Relaxed structures: CaMg2Sb2

In CaMg2Sb2, a fraction x of the Ca atoms was replaced by Ba. Every composition used one cell of 15 atoms with 3 of these sites, and the atoms and the lattice relaxed.

BaCa2Mg6Sb6 (P-31m), relaxed in PBEsol (VASP):
{"group": "P-31m", "cell": {"a": 8.118, "c": 7.682}, "sites": [["Ba", "1a", 0, 0, 0], ["Ca", "2c", "1/3", "2/3", 0], ["Mg", "6k", 0, 0.3316, 0.6288], ["Sb", "6k", 0, 0.3409, 0.2501]]}

Ba2CaMg6Sb6 (P-31m), relaxed in PBEsol (VASP):
{"group": "P-31m", "cell": {"a": 8.184, "c": 7.885}, "sites": [["Ba", "2c", "1/3", "2/3", 0], ["Ca", "1a", 0, 0, 0], ["Mg", "6k", 0, 0.3342, 0.6264], ["Sb", "6k", 0, 0.3267, 0.258]]}
